Relaxed structures: Au3Li

The amount of Pd in Au3Li was varied, by putting it in place of one Li atom in cells of 32 and 16 atoms. In each cell the atoms and the lattice relaxed.

Au3Li (Pm-3m), relaxed in r2SCAN (VASP):
{"group": "Pm-3m", "cell": {"a": 4.024}, "sites": [["Au", "3c", 0, 0.5, 0.5], ["Li", "1a", 0, 0, 0]]}

Pd substituting for Li in Au3Li (Pm-3m), 12.5% Pd, relaxed in r2SCAN (VASP):
{"group": "Pm-3m", "cell": {"a": 8.068}, "sites": [["Au", "12i", 0, 0.2519, 0.2519], ["Au", "12j", 0.25, 0.25, 0.5], ["Li", "1b", 0.5, 0.5, 0.5], ["Li", "3c", 0, 0.5, 0.5], ["Li", "3d", 0, 0, 0.5], ["Pd", "1a", 0, 0, 0]]}

Pd substituting for Li in Au3Li (Pm-3m), 12.5% Pd, relaxed in PBEsol (VASP):
{"group": "Pm-3m", "cell": {"a": 7.985}, "sites": [["Au", "12i", 0, 0.2516, 0.2516], ["Au", "12j", 0.2501, 0.2501, 0.5], ["Li", "1b", 0.5, 0.5, 0.5], ["Li", "3c", 0, 0.5, 0.5], ["Li", "3d", 0, 0, 0.5], ["Pd", "1a", 0, 0, 0]]}

Pd substituting for Li in Au3Li (Pm-3m), 25% Pd, relaxed in r2SCAN (VASP):
{"group": "Im-3m", "cell": {"a": 8.08}, "sites": [["Au", "24h", 0, 0.2516, 0.2516], ["Li", "6b", 0, 0, 0.5], ["Pd", "2a", 0, 0, 0]]}

Pd substituting for Li in Au3Li (Pm-3m), 25% Pd, relaxed in PBEsol (VASP):
{"group": "Im-3m", "cell": {"a": 7.993}, "sites": [["Au", "24h", 0, 0.2514, 0.2514], ["Li", "6b", 0, 0, 0.5], ["Pd", "2a", 0, 0, 0]]}
